Crystal record: Sc6AsP4Bi (C2/m)

This crystal was built from Y6As5Bi (C2/m) by replacing 80% of the As by P in an ordered pattern, then replacing Y by Sc.

Method
VASP relaxed the cell in r2SCAN, with PBE PAW potentials (P, Sc_sv, As, Bi_d), a 450 eV cutoff, Gaussian smearing of 0.1 eV. A copy was also relaxed with PBEsol (VASP) and the machine-learned potential MACE-MPA-0.

Computing times, on virtual CPUs of a shared Intel Xeon server
Method | k-points | One run
r2SCAN (VASP) | 5×5×5 | 2.4 min on 6 CPUs
PBEsol (VASP) | 5×5×5 | 58 s on 8 CPUs
MGGAC (VASP) | 5×5×5 | 5.2 min on 2 CPUs
HSE06 (VASP) | 6×6×6 | 83 min on 16 CPUs
MACE-MPA-0 | n/a | under 1 s on 1 CPU
One run is the wall time to compute the 12-atom cell from scratch, at fixed geometry with those k-points, plus any analysis of its bands, orbitals and charges, which differs between methods. HSE06 (VASP) takes its exact exchange from every second k-point along each axis.

The formation energy's elemental references include orthorhombic P. The density of states is a broadened average over interpolated bands, and can be 20% or more from the value at the Fermi level itself.

Structure
Monoclinic, C2/m (No. 12), with a = 6.708 Å, b = 11.625 Å, c = 6.695 Å, β = 110.0°
As 2d (0, 1/2, 1/2)
P 4g (0, 0.3340, 0), 4h (0, 0.1620, 1/2)
Sc 4i (0.737, 0, 0.256), 8j (0.261, 0.1797, 0.258)
Bi 2a (0, 0, 0)

Properties
Property | Method and value
Formation energy (eV/atom) | r2SCAN gives −1.491, PBEsol gives −1.338, MACE-MPA-0 gives −1.285
Volume per atom (Å³) | r2SCAN gives 20.44, PBEsol gives 19.66, MACE-MPA-0 gives 20.42
Bulk modulus (GPa) | MACE-MPA-0 gives 87
Density of states within 0.4 eV of E_F (states/eV per atom) | r2SCAN gives 0.14, PBEsol gives 0.20

It has no band gap in r2SCAN, and the states at the Fermi level are mainly Sc d. It has none in HSE06 either. r2SCAN in the program GPAW has no result, as it didn't converge within the allowed steps.

Stability
At 0 K, MACE-MPA-0 finds no imaginary vibration at the zone centre.